Ca4AgCuN2 (Amm2)

The starting structure is a calculated one from the Open Quantum Materials Database.

How was it computed?
We optimised the atoms and lattice with plane-wave r2SCAN in our DFT code, keeping the symmetry. For comparison we relaxed it with PBEsol (our DFT code), the machine-learned potential PET-OMAD-S and r2SCAN+D3(BJ) (our DFT code).

Computing times, on virtual CPUs of a shared AMD EPYC server
Method | k-points | One run
r2SCAN (our DFT code) | 8×6×8 | 1.9 min on 1 CPU
r2SCAN (VASP) | 8×6×8 | not given
PBEsol (our DFT code) | 8×6×8 | 76 s on 1 CPU
r2SCAN+D3(BJ) (our DFT code) | 8×6×8 | 78 s on 1 CPU
HISS (our DFT code) | 4×3×4 | 1.7 min on 1 CPU
HSE06 (our DFT code) | 4×3×4 | 98 s on 1 CPU
HSE06 (VASP) | 4×3×4 | not given
PET-OMAD-S | n/a | under 1 s on 1 CPU
One run is the wall time to compute the 8-atom cell from scratch, at fixed geometry with those k-points, plus any analysis of its bands, orbitals and charges, which differs between methods. Semilocal runs correct the energies, forces and stresses of HISS (our DFT code), HSE06 (our DFT code) and HSE06 (VASP) for a coarse k-mesh, and a single run's time leaves them out.

Where are the atoms?
Orthorhombic, Amm2 (No. 38), with a = 4.847 Å, b = 3.551 Å, c = 18.234 Å
N 2a (0, 0, 0.4084), 2b (1/2, 0, 0.0228)
Ca 2a (0, 0, 0.9993), 2a (0, 0, 0.8207), 2b (1/2, 0, 0.6100), 2b (1/2, 0, 0.4320)
Cu 2a (0, 0, 0.1833)
Ag 2b (1/2, 0, 0.2486)

What is known of its stability?
At 0 K, PBEsol finds no imaginary vibration at the zone centre, though PET-OMAD-S finds it unstable, with imaginary vibration in a supercell of 64 atoms (down to 52i cm⁻¹).

What does the calculation predict?
Property | r2SCAN | PBEsol | PET-OMAD-S | r2SCAN+D3(BJ)
Formation energy (eV/atom) | −0.629 | −0.582 | −0.594 | −0.660
Volume per atom (Å³) | 19.62 | 19.09 | 19.14 | 19.16
Bulk modulus (GPa) | n/a | 56 | 52 | n/a
Shear modulus (GPa) | n/a | 32 | 31 | n/a
Debye temperature from elasticity (K) | n/a | 354 | 348 | n/a
Highest TO phonon at Γ (cm⁻¹) | n/a | 459 | 459 | n/a

It has no band gap in r2SCAN. It has none in HISS or HSE06 either. OFR2 in the program VASP has no result, as it failed a test of convergence.